Crystal record: TiTaNb2Ni8 (R3m)

This crystal was modelled from TiTaNb2Co8 (R3m; itself made from NbCo2 by substitution) by replacing Co by Ni.

Method
We optimised the atoms and lattice with plane-wave r2SCAN in VASP, keeping the symmetry. For comparison we relaxed it with PBEsol (VASP) and the machine-learned potential PET-OMat-S.

Computing times, on virtual CPUs of a shared Intel Xeon server
Method | k-points | One run
r2SCAN (VASP) | 8×8×8 | 3.7 min on 16 CPUs
PBEsol (VASP) | 8×8×8 | 2.8 min on 6 CPUs
r2SCAN+rVV10 (VASP) | 8×8×8 | 11 min on 8 CPUs
PET-OMat-S | n/a | under 1 s on 1 CPU
One run is the wall time to compute the 12-atom cell from scratch, at fixed geometry with those k-points, plus any analysis of its bands, orbitals and charges, which differs between methods.

The properties listed below are for a state with no moment on Ni. The density of states is a broadened average over interpolated bands, and can be 20% or more from the value at the Fermi level itself.

Structure
data_TiTaNb2Ni8
_symmetry_space_group_name_H-M 'R3m'
_symmetry_Int_Tables_number 160
_cell_length_a 4.735
_cell_length_b 4.735
_cell_length_c 23.322
_cell_angle_alpha 90
_cell_angle_beta 90
_cell_angle_gamma 120
loop_
_atom_site_label
_atom_site_fract_x
_atom_site_fract_y
_atom_site_fract_z
Ti1 0 0 0.994
Ni1 0.3325 0.1663 0.2286
Ni2 0 0 0.3123
Ni3 0.0017 0.5009 0.0629
Ni4 0 0 0.8125
Nb1 0 0 0.6307
Nb2 0 0 0.5057
Ta1 0 0 0.1201

Stability
At 0 K, PET-OMat-S finds no imaginary vibration in a supercell of 48 atoms.

Properties
Property | Method and value
Formation energy (eV/atom) | r2SCAN gives −0.216, PBEsol gives −0.260, PET-OMat-S gives −0.238
Volume per atom (Å³) | r2SCAN gives 12.58, PBEsol gives 12.39, PET-OMat-S gives 12.85
Bulk modulus (GPa) | PET-OMat-S gives 196
Density of states within 0.4 eV of E_F (states/eV per atom) | r2SCAN gives 1.25, PBEsol gives 1.31

It has no band gap in r2SCAN, and the states at the Fermi level are mainly Ni d and Nb d.